Computed properties of BePb3S4 (P-43m)

BePb3S4 was modelled from BeCd3S4 (P-43m) by replacing Cd by Pb.

VASP relaxed the cell in r2SCAN, with PBE PAW potentials (Be, S, Pb_d), a 450 eV cutoff, Gaussian smearing of 0.1 eV. A copy was also relaxed with PBEsol (VASP), the machine-learned potential PET-MAD-S 1.6 and TPSS (VASP).

Computing times, on virtual CPUs of a shared AMD EPYC server
Method | k-points | One run
r2SCAN (VASP) | 7×7×7 | 3.5 min on 1 CPU
PBEsol (VASP) | 7×7×7 | 1.8 min on 1 CPU
TPSS (VASP) | 7×7×7 | 4 min on 1 CPU
HSE06 (VASP) | 6×6×6 | 9.4 min on 16 CPUs
PET-MAD-S 1.6 | n/a | under 1 s on 1 CPU
One run is the wall time to compute the 8-atom cell from scratch, at fixed geometry with those k-points, plus any analysis of its bands, orbitals and charges, which differs between methods. HSE06 (VASP) takes its exact exchange from every second k-point along each axis.

A machine-learned potential finds that this structure, once disturbed, distorts and gains at least 102 meV per atom. The formation energy's elemental references include the S8 molecule. The density of states is a broadened average over interpolated bands, and can be 20% or more from the value at the Fermi level itself.

Cubic, P-43m (No. 215), with a = 6.133 Å
Be 1a (0, 0, 0)
S 4e (0.204, 0.204, 0.204)
Pb 3c (0, 1/2, 1/2)

At 0 K, r2SCAN finds it unstable against strain.

Formation energy (eV/atom): r2SCAN gives −0.498, PBEsol gives −0.370, PET-MAD-S 1.6 gives −0.553, TPSS gives −0.401
Volume per atom (Å³): r2SCAN gives 28.84, PBEsol gives 28.07, PET-MAD-S 1.6 gives 28.72, TPSS gives 29.28
Density of states at E_F (states/eV per atom): r2SCAN gives 0.05, PBEsol gives 0.09, TPSS gives 0.05
Highest phonon at Γ (cm⁻¹): PBEsol gives 377, PET-MAD-S 1.6 gives 370

It has no band gap in r2SCAN, and the states at the Fermi level are mainly S p.